Relaxed structures: LaCoZn3

Hydrostatic pressure was applied to LaCoZn3. The atoms and the lattice relaxed at each pressure.

LaCoZn3 (Pm-3m), spin-polarized, unstable to distortion according to a learned potential, relaxed in r2SCAN (VASP):
{"group": "Pm-3m", "cell": {"a": 4.588}, "sites": [["Co", "1b", 0.5, 0.5, 0.5], ["La", "1a", 0, 0, 0], ["Zn", "3c", 0, 0.5, 0.5]]}

LaCoZn3 (Pm-3m), at 5 GPa, spin-polarized, relaxed in r2SCAN (VASP):
{"group": "Pm-3m", "cell": {"a": 4.504}, "sites": [["Co", "1b", 0.5, 0.5, 0.5], ["La", "1a", 0, 0, 0], ["Zn", "3c", 0, 0.5, 0.5]]}

LaCoZn3 (Pm-3m), at 5 GPa, spin-polarized, relaxed in PBEsol (VASP):
{"group": "Pm-3m", "cell": {"a": 4.471}, "sites": [["Co", "1b", 0.5, 0.5, 0.5], ["La", "1a", 0, 0, 0], ["Zn", "3c", 0, 0.5, 0.5]]}

LaCoZn3 (Pm-3m), at 10 GPa, spin-polarized, relaxed in r2SCAN (VASP):
{"group": "Pm-3m", "cell": {"a": 4.44}, "sites": [["Co", "1b", 0.5, 0.5, 0.5], ["La", "1a", 0, 0, 0], ["Zn", "3c", 0, 0.5, 0.5]]}

LaCoZn3 (Pm-3m), at 10 GPa, spin-polarized, relaxed in PBEsol (VASP):
{"group": "Pm-3m", "cell": {"a": 4.41}, "sites": [["Co", "1b", 0.5, 0.5, 0.5], ["La", "1a", 0, 0, 0], ["Zn", "3c", 0, 0.5, 0.5]]}

LaCoZn3 (Pm-3m), at 15 GPa, spin-polarized, relaxed in r2SCAN (VASP):
{"group": "Pm-3m", "cell": {"a": 4.387}, "sites": [["Co", "1b", 0.5, 0.5, 0.5], ["La", "1a", 0, 0, 0], ["Zn", "3c", 0, 0.5, 0.5]]}
